Relaxed structures: Cs2TlInBr4

In Cs2TlInBr4, every Br atom was replaced by Cl or I. Each began in the structure of Cs2TlInBr4, and the atoms and the lattice relaxed within its symmetry.

Cs2TlInBr4 (P2/m), relaxed in HSE06 (our DFT code):
{"group": "P2/m", "cell": {"a": 8.609, "b": 4.981, "c": 8.626, "beta": 109.52}, "sites": [["Br", "2m", 0.2718, 0, 0.7565], ["Br", "2n", 0.2724, 0.5, 0.2583], ["Cs", "1a", 0, 0, 0], ["Cs", "1f", 0, 0.5, 0.5], ["In", "1g", 0.5, 0, 0.5], ["Tl", "1e", 0.5, 0.5, 0]]}

Cs2TlInBr4 (P2/m), relaxed in LDA (GPAW):
{"group": "P2/m", "cell": {"a": 8.205, "b": 4.752, "c": 8.227, "beta": 109.54}, "sites": [["Br", "2m", 0.276, 0, 0.7579], ["Br", "2n", 0.2764, 0.5, 0.2595], ["Cs", "1a", 0, 0, 0], ["Cs", "1f", 0, 0.5, 0.5], ["In", "1g", 0.5, 0, 0.5], ["Tl", "1e", 0.5, 0.5, 0]]}

Cs2TlInCl4 (P2/m), relaxed in PBEsol (our DFT code):
{"group": "P2/m", "cell": {"a": 8.038, "b": 4.678, "c": 8.1, "beta": 109.64}, "sites": [["Cl", "2m", 0.2726, 0, 0.7566], ["Cl", "2n", 0.2732, 0.5, 0.2586], ["Cs", "1a", 0, 0, 0], ["Cs", "1f", 0, 0.5, 0.5], ["In", "1g", 0.5, 0, 0.5], ["Tl", "1e", 0.5, 0.5, 0]]}

Cs2TlInCl4 (P2/m), relaxed in r2SCAN (our DFT code):
{"group": "P2/m", "cell": {"a": 8.151, "b": 4.761, "c": 8.243, "beta": 109.71}, "sites": [["Cl", "2m", 0.2728, 0, 0.757], ["Cl", "2n", 0.2734, 0.5, 0.2584], ["Cs", "1a", 0, 0, 0], ["Cs", "1f", 0, 0.5, 0.5], ["In", "1g", 0.5, 0, 0.5], ["Tl", "1e", 0.5, 0.5, 0]]}

Cs2TlInCl4 (P2/m), relaxed in LDA (GPAW):
{"group": "P2/m", "cell": {"a": 7.845, "b": 4.581, "c": 7.933, "beta": 109.72}, "sites": [["Cl", "2m", 0.2742, 0, 0.7574], ["Cl", "2n", 0.2747, 0.5, 0.2589], ["Cs", "1a", 0, 0, 0], ["Cs", "1f", 0, 0.5, 0.5], ["In", "1g", 0.5, 0, 0.5], ["Tl", "1e", 0.5, 0.5, 0]]}

Cs2TlInI4 (P2/m), relaxed in PBEsol (our DFT code):
{"group": "P2/m", "cell": {"a": 8.843, "b": 5.108, "c": 8.911, "beta": 109.33}, "sites": [["Cs", "1a", 0, 0, 0], ["Cs", "1e", 0.5, 0.5, 0], ["I", "2m", 0.2415, 0, 0.7211], ["I", "2n", 0.261, 0.5, 0.2796], ["In", "1g", 0.5, 0, 0.5], ["Tl", "1f", 0, 0.5, 0.5]]}

Cs2TlInI4 (P2/m), relaxed in r2SCAN (our DFT code):
{"group": "P2/m", "cell": {"a": 9.05, "b": 5.226, "c": 9.089, "beta": 109.39}, "sites": [["Cs", "1a", 0, 0, 0], ["Cs", "1e", 0.5, 0.5, 0], ["I", "2m", 0.2417, 0, 0.7226], ["I", "2n", 0.2602, 0.5, 0.278], ["In", "1g", 0.5, 0, 0.5], ["Tl", "1f", 0, 0.5, 0.5]]}

Cs2TlInI4 (P2/m), relaxed in LDA (GPAW):
{"group": "P2/m", "cell": {"a": 8.629, "b": 4.985, "c": 8.774, "beta": 109.15}, "sites": [["Cs", "1a", 0, 0, 0], ["Cs", "1e", 0.5, 0.5, 0], ["I", "2m", 0.2411, 0, 0.7207], ["I", "2n", 0.2607, 0.5, 0.2798], ["In", "1g", 0.5, 0, 0.5], ["Tl", "1f", 0, 0.5, 0.5]]}

Cs2TlInCl4 (P2/m), held on the lattice of Cs2TlInBr4, relaxed in HSE06 (our DFT code):
{"group": "P2/m", "cell": {"a": 8.609, "b": 4.981, "c": 8.626, "beta": 109.52}, "sites": [["Cl", "2m", 0.2684, 0, 0.7555], ["Cl", "2n", 0.2689, 0.5, 0.2569], ["Cs", "1a", 0, 0, 0], ["Cs", "1f", 0, 0.5, 0.5], ["In", "1g", 0.5, 0, 0.5], ["Tl", "1e", 0.5, 0.5, 0]]}

Cs2TlInCl4 (P2/m), held on the lattice of Cs2TlInBr4, relaxed in PBEsol (our DFT code):
{"group": "P2/m", "cell": {"a": 8.379, "b": 4.856, "c": 8.409, "beta": 109.55}, "sites": [["Cl", "2m", 0.272, 0, 0.7565], ["Cl", "2n", 0.2724, 0.5, 0.2582], ["Cs", "1a", 0, 0, 0], ["Cs", "1f", 0, 0.5, 0.5], ["In", "1g", 0.5, 0, 0.5], ["Tl", "1e", 0.5, 0.5, 0]]}

Cs2TlInCl4 (P2/m), held on the lattice of Cs2TlInBr4, relaxed in r2SCAN (our DFT code):
{"group": "P2/m", "cell": {"a": 8.516, "b": 4.95, "c": 8.571, "beta": 109.61}, "sites": [["Cl", "2m", 0.2717, 0, 0.757], ["Cl", "2n", 0.2721, 0.5, 0.2576], ["Cs", "1a", 0, 0, 0], ["Cs", "1f", 0, 0.5, 0.5], ["In", "1g", 0.5, 0, 0.5], ["Tl", "1e", 0.5, 0.5, 0]]}

Cs2TlInCl4 (P2/m), held on the lattice of Cs2TlInBr4, relaxed in LDA (GPAW):
{"group": "P2/m", "cell": {"a": 8.205, "b": 4.752, "c": 8.23, "beta": 109.57}, "sites": [["Cl", "2m", 0.2733, 0, 0.7575], ["Cl", "2n", 0.2736, 0.5, 0.2582], ["Cs", "1a", 0, 0, 0], ["Cs", "1f", 0, 0.5, 0.5], ["In", "1g", 0.5, 0, 0.5], ["Tl", "1e", 0.5, 0.5, 0]]}
